Relaxed structures: FeAs

In FeAs, every Fe atom was replaced by V, Cr or Co. Each began in the structure of FeAs, and the atoms and the lattice relaxed within its symmetry.

FeAs (Pnma), spin-polarized, relaxed in PBE (SIESTA):
{"group": "Pnma", "cell": {"a": 5.534, "b": 3.318, "c": 6.065}, "sites": [["As", "4c", 0.2023, 0.25, 0.926], ["Fe", "4c", 0.0045, 0.25, 0.2997]]}

VAs (Pnma), relaxed in PBEsol (VASP):
{"group": "Pnma", "cell": {"a": 5.791, "b": 3.278, "c": 6.216}, "sites": [["As", "4c", 0.1911, 0.25, 0.4282], ["V", "4c", 0.0053, 0.25, 0.8176]]}

VAs (Pnma), relaxed in PBE (SIESTA):
{"group": "Pnma", "cell": {"a": 5.913, "b": 3.369, "c": 6.27}, "sites": [["As", "4c", 0.1949, 0.25, 0.4249], ["V", "4c", 0.0053, 0.25, 0.8174]]}

CrAs (Pnma), spin-polarized, relaxed in PBEsol (VASP):
{"group": "Pnma", "cell": {"a": 5.451, "b": 3.542, "c": 6.012}, "sites": [["As", "4c", 0.1921, 0.25, 0.9177], ["Cr", "4c", 0.0116, 0.25, 0.3065]]}

CrAs (Pnma), spin-polarized, relaxed in PBE (SIESTA):
{"group": "Pnma", "cell": {"a": 5.627, "b": 3.681, "c": 6.212}, "sites": [["As", "4c", 0.2007, 0.25, 0.9168], ["Cr", "4c", 0.011, 0.25, 0.2955]]}

CoAs (Pnma), relaxed in PBEsol (VASP):
{"group": "Pnma", "cell": {"a": 5.246, "b": 3.427, "c": 5.729}, "sites": [["As", "4c", 0.1983, 0.25, 0.4111], ["Co", "4c", 0.0019, 0.25, 0.8041]]}

CoAs (Pnma), relaxed in PBE (SIESTA):
{"group": "Pnma", "cell": {"a": 5.339, "b": 3.486, "c": 5.839}, "sites": [["As", "4c", 0.2, 0.25, 0.4115], ["Co", "4c", 0.0026, 0.25, 0.8031]]}

VAs (Pnma), held on the lattice of FeAs, relaxed in PBEsol (VASP):
{"group": "Pnma", "cell": {"a": 5.383, "b": 3.22, "c": 5.961}, "sites": [["As", "4c", 0.1808, 0.25, 0.4265], ["V", "4c", 0.0082, 0.25, 0.8203]]}

VAs (Pnma), held on the lattice of FeAs, relaxed in PBE (SIESTA):
{"group": "Pnma", "cell": {"a": 5.534, "b": 3.317, "c": 6.066}, "sites": [["As", "4c", 0.1847, 0.25, 0.4245], ["V", "4c", 0.008, 0.25, 0.8193]]}
